Computed properties of Ir4P4TeSe3 (R3)

Ir4P4TeSe3 was derived from IrAsTe (P213) by replacing 75% of the Te by Se in an ordered pattern, then replacing As by P.

How was it computed?
HSE06: hybrid DFT (our DFT code), gave the structure
r2SCAN: meta-GGA DFT (our DFT code), relaxed for itself
r2SCAN+SOC: meta-GGA DFT (our DFT code), at the HSE06 geometry

Computing times, on virtual CPUs of a shared AMD EPYC server
Method | k-points | One run
HSE06 (our DFT code) | 3×3×3 | 95 s on 1 CPU
r2SCAN (our DFT code) | 4×4×4 | 39 s on 1 CPU
r2SCAN+SOC (our DFT code) | 4×4×4 | 1.7 min on 4 CPUs
mBEEF (VASP) | 4×4×4 | not given
One run is the wall time to compute the 12-atom cell from scratch, at fixed geometry with those k-points, plus any analysis of its bands, orbitals and charges, which differs between methods. Semilocal runs correct the energies, forces and stresses of HSE06 (our DFT code) for a coarse k-mesh, and a single run's time leaves them out.

The formation energy's elemental references include orthorhombic P. The HSE06 k-mesh is coarse, which can put its gap about 0.05 eV off.

Where are the atoms?
{"space_group": "R3 (No. 146, hexagonal axes)", "abc_angstrom": [8.325, 8.325, 10.061], "angles": [90, 90, 120], "sites": [["P", "3a", 0, 0, 0.6215], ["P", "9b", 0.2588, 0.2437, 0.1278], ["Te", "3a", 0, 0, 0.3807], ["Se", "9b", 0.41, 0.0899, 0.2053], ["Ir", "3a", 0, 0, 0.0134], ["Ir", "9b", 0.1874, 0.3465, 0.3284]]}

What is known of its stability?
At 0 K, HSE06 finds no imaginary vibration at the zone centre.

What does the calculation predict?
Property | HSE06 | r2SCAN | r2SCAN+SOC
Band gap (eV) | 1.94 | 1.45 | 1.38
Formation energy (eV/atom) | −0.782 | −0.676 | n/a
Volume per atom (Å³) | 16.78 | 17.06 | n/a
Harmonic-mean electron mass (m_e) | n/a | 0.636 | n/a
Harmonic-mean hole mass (m_e) | n/a | 0.55 | n/a

In HSE06 the gap is indirect.